Relaxed structures: MoCo3

The amount of Re in MoCo3 was varied, by putting it in place of one Mo atom in cells of 24 and 16 atoms. In each cell the atoms and the lattice relaxed.

Re substituting for Mo in MoCo3 (P63/mmc), 16.7% Re, spin-polarized, relaxed in PBEsol:
{"group": "R32", "cell": {"a": 8.721, "c": 12.083}, "sites": [["Co", "9d", 0, 0.828, 0], ["Co", "9e", 0, 0.5051, 0.5], ["Co", "18f", 0.0004, 0.8301, 0.3339], ["Co", "18f", 0.0014, 0.5054, 0.1665], ["Mo", "6c", 0, 0, 0.1659], ["Mo", "9d", 0, 0.3324, 0], ["Re", "3b", 0, 0, 0.5]]}

Re substituting for Mo in MoCo3 (P63/mmc), 25% Re, spin-polarized, relaxed in PBEsol:
{"group": "P-6m2", "cell": {"a": 5.032, "c": 8.055}, "sites": [["Co", "3j", 0.5047, 0.0095, 0], ["Co", "3k", 0.5051, 0.0101, 0.5], ["Co", "6n", 0.3406, 0.1703, 0.2484], ["Mo", "1b", 0, 0, 0.5], ["Mo", "2h", "1/3", "2/3", 0.2515], ["Re", "1a", 0, 0, 0]]}
